Relaxed structures: Zn2SSe

In Zn2SSe, one Se atom in 8 (site 2 of 2) was replaced by Cl or I. All runs used one cell of 32 atoms, in which the atoms and the lattice relaxed.

Cl substituting for Se (site 2 of 2) in Zn2SSe (P3m1), 1 in 8, relaxed in PBEsol (VASP):
{"group": "P3m1", "cell": {"a": 7.8, "c": 12.78}, "sites": [["Cl", "1a", 0, 0, 0.9308], ["S", "1a", 0, 0, 0.4447], ["S", "1b", "1/3", "2/3", 0.6824], ["S", "3d", 0.3352, 0.1676, 0.6842], ["S", "3d", 0.5001, 0.0002, 0.4443], ["Se", "1b", "1/3", "2/3", 0.1942], ["Se", "3d", 0.0036, 0.5018, 0.9304], ["Se", "3d", 0.3326, 0.1663, 0.192], ["Zn", "1a", 0, 0, 0.2634], ["Zn", "1a", 0, 0, 0.7226], ["Zn", "1b", "1/3", "2/3", 0.005], ["Zn", "1b", "1/3", "2/3", 0.4987], ["Zn", "3d", 0.0023, 0.5011, 0.7367], ["Zn", "3d", 0.3344, 0.1672, 0.4994], ["Zn", "3d", 0.3458, 0.1729, 0.0027], ["Zn", "3d", 0.5004, 0.0007, 0.263]]}

I substituting for Se (site 2 of 2) in Zn2SSe (P3m1), 1 in 8, relaxed in PBEsol (VASP):
{"group": "P3m1", "cell": {"a": 7.841, "c": 12.88}, "sites": [["I", "1a", 0, 0, 0.932], ["S", "1a", 0, 0, 0.4455], ["S", "1b", "1/3", "2/3", 0.6815], ["S", "3d", 0.0007, 0.5003, 0.4441], ["S", "3d", 0.3375, 0.1687, 0.681], ["Se", "1b", "1/3", "2/3", 0.1941], ["Se", "3d", 0.0066, 0.5033, 0.9285], ["Se", "3d", 0.3348, 0.1674, 0.1953], ["Zn", "1a", 0, 0, 0.2641], ["Zn", "1a", 0, 0, 0.7117], ["Zn", "1b", "1/3", "2/3", 0.0058], ["Zn", "1b", "1/3", "2/3", 0.4988], ["Zn", "3d", 0.0009, 0.5004, 0.2645], ["Zn", "3d", 0.0016, 0.5008, 0.7345], ["Zn", "3d", 0.3354, 0.1677, 0.4978], ["Zn", "3d", 0.3761, 0.188, 0.0098]]}
